Relaxed structures: TaNbC2

One point defect at a time was put into TaNbC2: Nb vacancy; Ta-on-Nb antisite. The perfect cell has 28 atoms. Its lattice was held, and the atoms relaxed.

A neutral Nb vacancy in TaNbC2 (R-3m), 28-atom cell, relaxed in PBEsol:
{"group": "R-3", "cell": {"a": 8.313, "c": 15.411}, "sites": [["C", "6c", 0, 0, 0.2491], ["C", "18f", 0.0477, 0.238, 0.4181], ["C", "18f", 0.0499, 0.2433, 0.9154], ["Nb", "18f", 0.0516, 0.2446, 0.668], ["Ta", "3b", 0, 0, 0.5], ["Ta", "18f", 0.0518, 0.233, 0.162]]}

A neutral Ta-on-Nb antisite in TaNbC2 (R-3m), 28-atom cell, relaxed in PBEsol:
{"group": "R-3", "cell": {"a": 8.313, "c": 15.411}, "sites": [["C", "6c", 0, 0, 0.2483], ["C", "18f", 0.0475, 0.2364, 0.916], ["C", "18f", 0.0475, 0.2386, 0.4179], ["Nb", "18f", 0.0465, 0.2361, 0.6662], ["Ta", "3a", 0, 0, 0], ["Ta", "3b", 0, 0, 0.5], ["Ta", "18f", 0.0473, 0.2394, 0.1673]]}
